Hexagonal CsSnP from first principles

This crystal was derived from KSnAs (P63mc) by replacing As by P, then replacing K by Cs.

How was it computed?
Structure relaxed by r2SCAN in the program VASP. Also run on that structure: the hybrid HSE06 (PySCF). Relaxed separately: PBEsol (Quantum ESPRESSO) and the machine-learned potential PET-OMAD-S.

Computing times, on virtual CPUs of a shared Intel Xeon server
Method | k-points | One run
r2SCAN (VASP) | 7×7×2 | not given
r2SCAN (GPAW) | 7×7×2 | 2.2 min on 6 CPUs
PBEsol (Quantum ESPRESSO) | 7×7×2 | not given
LAK (VASP) | 7×7×2 | not given
HSE06 (PySCF) | 4×4×1 | not given
PET-OMAD-S | n/a | under 1 s on 1 CPU
One run is the wall time to compute the 6-atom cell from scratch, at fixed geometry with those k-points, plus any analysis of its bands, orbitals and charges, which differs between methods.

The formation energy's elemental references include orthorhombic P.

What does the calculation predict?
Band gap (eV): r2SCAN gives 0.83, HSE06 gives 0.97, PBEsol gives 0.57
Formation energy (eV/atom): r2SCAN gives −0.410, PBEsol gives −0.357, PET-OMAD-S gives −0.356
Volume per atom (Å³): r2SCAN gives 33.88, PBEsol gives 32.52, PET-OMAD-S gives 32.41
Bulk modulus (GPa): PET-OMAD-S gives 31
Harmonic-mean electron mass (m_e): r2SCAN gives 0.161, PBEsol gives 0.153
Harmonic-mean hole mass (m_e): r2SCAN gives 0.49, PBEsol gives 0.33

In r2SCAN the gap is direct; the conduction edge is mainly Sn p, P s and Sn s.

What is known of its stability?
At 0 K, PET-OMAD-S finds no imaginary vibration in a supercell of 24 atoms.

Where are the atoms?
The crystal is hexagonal (P63mc). Its primitive cell in fractional coordinates:
a, b, c = 4.096, 4.096, 13.994 Å; α, β, γ = 90°, 90°, 120°
Cs 0.3333 0.6667 0.0021
Cs 0.6667 0.3333 0.5021
P 0.3333 0.6667 0.3204
P 0.6667 0.3333 0.8204
Sn 0 0 0.7324
Sn 0 0 0.2324